Computed properties of NaTlSb2S4 (C2/m)

This crystal was modelled from NaTlSb2Te4 (C2/m; itself made from TlBiTe2 by substitution) by replacing Te by S.

We optimised the atoms and lattice with plane-wave PBEsol in VASP, keeping the symmetry. We then ran the hybrid PBE0@PBE (GPAW) and r2SCAN (VASP) on the result. For comparison we relaxed it with the machine-learned potential PET-OMAD-S.

Computing times, on virtual CPUs of a shared server
Method | k-points | One run
PBEsol (VASP) | 6×4×6 | not given
r2SCAN (VASP) | 6×4×6 | not given
PBE0@PBE (GPAW) | 4×2×4 | 7.7 min on 2 CPUs
PET-OMAD-S | n/a | under 1 s on 1 CPU
One run is the wall time to compute the 8-atom cell from scratch, at fixed geometry with those k-points, plus any analysis of its bands, orbitals and charges, which differs between methods.

Spin-orbit coupling is left out of the properties listed below, though the crystal holds Tl. The formation energy's elemental references include the S8 molecule.

The crystal is monoclinic (C2/m). Its primitive cell in extended XYZ format, in Å:
8
Lattice="0 3.9615 0 1.1946 0 -6.9494 -6.9418 -1.9807 0.0914" pbc="T T T"
Na 0 1.981 0
Sb -3.121 0 -1.609
Sb -2.626 1.981 -5.249
S -0.833 0 -6.232
S -4.914 1.981 -0.626
S -1.506 1.981 -2.435
S -4.241 0 -4.423
Tl 0.597 0 -3.475

Na has 6 S at 2.86 to 2.92 Å; Tl has 6 S at 3.07 to 3.11 Å; Sb has 6 S at 2.57 to 3.03 Å.

Property | Method and value
Band gap (eV) | PBEsol gives 0.24, PBE0@PBE gives 1.30, r2SCAN gives 0.51
Formation energy (eV/atom) | PBEsol gives −0.514, PET-OMAD-S gives −0.509
Volume per atom (Å³) | PBEsol gives 23.83, PET-OMAD-S gives 23.88
Bulk modulus (GPa) | PET-OMAD-S gives 38

At 0 K, PET-OMAD-S finds no imaginary vibration in a supercell of 16 atoms.